Relaxed structures: Ta2Pt

Films of Ta2Pt were cut with (100) or (101) faces. Each has the bulk's composition, and bare surfaces. The in-plane lattice was held at the bulk's, and all atoms relaxed.

The (100) surface of Ta2Pt (I4/mcm), 12.7 Å film, relaxed in r2SCAN (VASP):
24
Lattice="6.395 0 0 0 5.1654 0 0 0 24.505" pbc="T T F"
Ta 5.455 0 6.813
Ta 0.94 2.583 6.813
Pt 3.198 1.291 7.378
Pt 3.198 3.874 7.378
Ta 1.053 0 8.486
Ta 5.342 2.583 8.486
Ta 4.185 0 9.645
Ta 2.21 2.583 9.645
Pt 0 1.291 10.676
Pt 0 3.874 10.676
Ta 2.214 0 11.627
Ta 4.181 2.583 11.627
Ta 5.412 0 12.878
Ta 0.983 2.583 12.878
Pt 3.198 1.291 13.829
Pt 3.198 3.874 13.829
Ta 0.988 0 14.86
Ta 5.407 2.583 14.86
Ta 4.251 0 16.019
Ta 2.144 2.583 16.019
Pt 0 1.291 17.127
Pt 0 3.874 17.127
Ta 2.258 0 17.692
Ta 4.137 2.583 17.692

The (100) surface of Ta2Pt (I4/mcm), 12.7 Å film, relaxed in PBEsol (VASP):
24
Lattice="6.3622 0 0 0 5.1247 0 0 0 24.505" pbc="T T F"
Ta 5.44 0 6.854
Ta 0.922 2.562 6.854
Pt 3.181 1.281 7.383
Pt 3.181 3.844 7.383
Ta 1.063 0 8.515
Ta 5.299 2.562 8.515
Ta 4.158 0 9.646
Ta 2.204 2.562 9.646
Pt 0 1.281 10.684
Pt 0 3.844 10.684
Ta 2.204 0 11.627
Ta 4.158 2.562 11.627
Ta 5.385 0 12.878
Ta 0.977 2.562 12.878
Pt 3.181 1.281 13.821
Pt 3.181 3.844 13.821
Ta 0.977 0 14.859
Ta 5.385 2.562 14.859
Ta 4.244 0 15.99
Ta 2.118 2.562 15.99
Pt 0 1.281 17.122
Pt 0 3.844 17.122
Ta 2.259 0 17.651
Ta 4.103 2.562 17.651

The (101) surface of Ta2Pt (I4/mcm), 12.0 Å film, relaxed in r2SCAN (VASP):
18
Lattice="5.2075 -0.0024 0 -1.2785 5.0481 0 0 0 23.7426" pbc="T T F"
Ta 2.028 0.766 6.677
Pt 4.672 0.512 6.767
Ta -0.572 3.266 7.411
Ta 1.829 3.856 8.553
Pt 3.265 1.51 8.81
Ta 0.654 0.702 9.26
Ta -0.572 3.259 10.466
Pt 2.032 2.455 10.884
Ta 3.402 0.144 11.233
Ta 0.632 0.768 12.51
Pt 0.723 3.505 12.859
Ta 3.327 2.701 13.277
Ta 3.38 0.21 14.483
Pt -0.51 4.45 14.933
Ta 0.927 2.103 15.189
Ta 3.327 2.694 16.332
Pt 4.57 0.397 16.976
Ta 2.006 0.146 17.065

The (101) surface of Ta2Pt (I4/mcm), 12.0 Å film, relaxed in PBEsol (VASP):
18
Lattice="5.1773 0.0003 0 -1.2685 5.0195 0 0 0 23.7426" pbc="T T F"
Ta 1.984 0.84 6.72
Pt 4.612 0.534 6.795
Ta -0.573 3.269 7.439
Ta 1.825 3.837 8.552
Pt 3.26 1.498 8.854
Ta 0.656 0.705 9.274
Ta -0.57 3.246 10.477
Pt 2.017 2.451 10.885
Ta 3.381 0.142 11.246
Ta 0.63 0.766 12.497
Pt 0.725 3.477 12.857
Ta 3.313 2.682 13.266
Ta 3.355 0.203 14.469
Pt -0.518 4.43 14.888
Ta 0.918 2.091 15.19
Ta 3.315 2.659 16.303
Pt 4.577 0.375 16.948
Ta 2.027 0.068 17.023
